Relaxed structures: Zr2Br5Cl

In Zr2Br5Cl, one Zr atom in 8 was replaced by Ti or Nb. All runs used one cell of 32 atoms, in which the atoms and the lattice relaxed.

Zr2Br5Cl (Amm2), relaxed in vdW-DF3-opt1 (Quantum ESPRESSO):
{"group": "Amm2", "cell": {"a": 6.122, "b": 11.558, "c": 6.566}, "sites": [["Br", "2a", 0, 0, 0.6673], ["Br", "4d", 0, 0.1641, 0.1728], ["Br", "4e", 0.5, 0.1661, 0.8345], ["Cl", "2b", 0.5, 0, 0.3121], ["Zr", "4c", 0.2511, 0, 0.0014]]}

Ti substituting for Zr in Zr2Br5Cl (Amm2), 1 in 8, spin-polarized, relaxed in r2SCAN+D3(BJ) (our DFT code):
32
Lattice="6.2068 0 -6.6497 6.2078 0 6.6506 0 -11.6869 0" pbc="T T T"
Br 6.193 -9.796 -5.511
Br 6.204 -5.843 -5.478
Br 6.193 -1.89 -5.511
Zr 4.602 -5.843 -3.302
Zr 7.815 -5.843 -3.311
Br 6.208 -7.714 -2.192
Br 6.208 -3.973 -2.192
Br 6.2 0 -2.128
Cl 3.103 -5.843 -1.256
Cl 9.311 -5.843 -1.259
Br 3.097 -9.835 -1.067
Br 9.314 -9.783 -1.1
Br 3.097 -1.852 -1.067
Br 9.314 -1.904 -1.1
Zr 1.517 0 -0.013
Ti 4.695 0 0.022
Zr 7.748 0 0.014
Zr 10.869 0 -0.001
Br 6.229 -9.822 1.108
Br 6.229 -1.865 1.108
Br 6.21 -5.843 1.174
Cl 3.112 0 1.95
Cl 9.32 0 2.029
Br 3.105 -7.767 2.237
Br 9.312 -7.767 2.246
Br 3.105 -3.92 2.237
Br 9.312 -3.92 2.246
Zr 4.601 -5.843 3.338
Zr 7.814 -5.843 3.345
Br 6.207 -7.714 4.457
Br 6.207 -3.973 4.457
Br 6.186 0 4.452

Ti substituting for Zr in Zr2Br5Cl (Amm2), 1 in 8, spin-polarized, relaxed in rVV10 (our DFT code) (doubtful):
32
Lattice="6.2187 0 -6.6006 6.2099 0 6.5922 0 -11.6298 0" pbc="T T T"
Br 6.214 -5.815 -5.51
Br 6.228 -9.726 -5.444
Br 6.228 -1.904 -5.444
Zr 4.655 -5.815 -3.288
Zr 7.778 -5.815 -3.293
Br 6.149 0 -2.156
Br 6.217 -7.727 -2.149
Br 6.217 -3.902 -2.149
Cl 3.111 -5.815 -1.228
Cl 9.326 -5.815 -1.232
Br 3.144 -9.712 -1.074
Br 9.313 -9.699 -1.114
Br 3.144 -1.918 -1.074
Br 9.313 -1.931 -1.114
Zr 1.616 0 -0.002
Ti 4.648 0 0.014
Zr 7.723 0 0.013
Zr 10.868 0 0
Br 6.178 -9.735 1.113
Br 6.212 -5.815 1.088
Br 6.178 -1.894 1.113
Cl 3.167 0 2.014
Cl 9.314 0 2.053
Br 9.317 -7.752 2.189
Br 3.106 -7.749 2.189
Br 3.106 -3.881 2.189
Br 9.317 -3.877 2.189
Zr 4.652 -5.815 3.304
Zr 7.773 -5.815 3.304
Br 6.215 -7.73 4.447
Br 6.215 -3.9 4.447
Br 6.217 0 4.39

Nb substituting for Zr in Zr2Br5Cl (Amm2), 1 in 8, relaxed in r2SCAN+D3(BJ) (our DFT code):
32
Lattice="6.1948 0 -6.6547 6.1806 0 6.6411 0 -11.7244 0" pbc="T T T"
Br 6.213 -9.876 -5.543
Br 6.19 -5.862 -5.499
Br 6.213 -1.849 -5.543
Zr 4.586 -5.862 -3.326
Zr 7.798 -5.862 -3.327
Br 6.191 -7.735 -2.208
Br 6.191 -3.989 -2.208
Br 6.095 0 -2.13
Cl 3.099 -5.862 -1.269
Cl 9.287 -5.862 -1.27
Br 9.266 -9.796 -1.129
Br 9.266 -1.928 -1.129
Br 3.134 -9.736 -1.024
Br 3.134 -1.989 -1.024
Zr 1.701 0 -0.007
Nb 4.526 0 0.001
Zr 7.793 0 -0.007
Zr 10.745 0 -0.017
Br 6.143 -9.887 1.093
Br 6.18 -5.862 1.15
Br 6.143 -1.837 1.093
Cl 9.272 0 2.044
Cl 3.144 0 2.06
Br 3.09 -7.794 2.231
Br 9.275 -7.799 2.222
Br 3.09 -3.93 2.231
Br 9.275 -3.925 2.222
Zr 4.578 -5.862 3.325
Zr 7.789 -5.862 3.318
Br 6.188 -7.737 4.44
Br 6.188 -3.987 4.44
Br 6.223 0 4.492

Nb substituting for Zr in Zr2Br5Cl (Amm2), 1 in 8, relaxed in rVV10 (our DFT code):
32
Lattice="6.1876 0 -6.612 6.1754 0 6.6003 0 -11.6478 0" pbc="T T T"
Br 6.207 -9.751 -5.47
Br 6.183 -5.824 -5.525
Br 6.207 -1.897 -5.47
Zr 4.633 -5.824 -3.299
Zr 7.736 -5.824 -3.3
Br 6.184 -7.747 -2.16
Br 6.184 -3.9 -2.16
Br 6.107 0 -2.22
Cl 3.097 -5.824 -1.233
Cl 9.276 -5.824 -1.233
Br 3.144 -9.67 -1.077
Br 9.244 -9.719 -1.127
Br 3.144 -1.978 -1.077
Br 9.244 -1.929 -1.127
Zr 1.66 0 0.005
Nb 4.617 0 0.012
Zr 7.655 0 -0.007
Zr 10.799 0 -0.015
Br 6.139 -9.725 1.15
Br 6.176 -5.824 1.085
Br 6.139 -1.922 1.15
Cl 9.247 0 2.038
Cl 3.141 0 2.09
Br 3.089 -7.767 2.198
Br 9.266 -7.774 2.193
Br 3.089 -3.88 2.198
Br 9.266 -3.874 2.193
Zr 4.627 -5.824 3.311
Zr 7.73 -5.824 3.305
Br 6.215 0 4.403
Br 6.182 -7.748 4.45
Br 6.182 -3.899 4.45

Nb substituting for Zr in Zr2Br5Cl (Amm2), 1 in 8, relaxed in vdW-DF3-opt1 (Quantum ESPRESSO):
32
Lattice="6.0826 0 -6.5669 6.0693 0 6.5541 0 -11.554 0" pbc="T T T"
Br 6.08 -5.777 -5.474
Br 6.097 -9.689 -5.442
Br 6.097 -1.865 -5.442
Zr 4.555 -5.777 -3.277
Zr 7.606 -5.777 -3.276
Br 6.078 -7.675 -2.152
Br 6.078 -3.879 -2.152
Br 5.965 0 -2.195
Cl 3.046 -5.777 -1.233
Cl 9.118 -5.777 -1.23
Br 9.084 -9.658 -1.137
Br 9.084 -1.896 -1.137
Br 3.098 -9.571 -1.008
Br 3.098 -1.983 -1.008
Zr 1.636 0 -0.007
Nb 4.535 0 0.013
Zr 7.516 0 -0.025
Zr 10.617 0 -0.032
Br 6.035 -9.651 1.117
Br 6.069 -5.777 1.092
Br 6.035 -1.903 1.117
Cl 9.083 0 1.992
Cl 3.102 0 2.058
Br 3.037 -7.698 2.199
Br 9.108 -7.706 2.192
Br 3.037 -3.856 2.199
Br 9.108 -3.848 2.192
Zr 4.548 -5.777 3.291
Zr 7.599 -5.777 3.283
Br 6.079 -7.677 4.413
Br 6.079 -3.877 4.413
Br 6.123 0 4.372
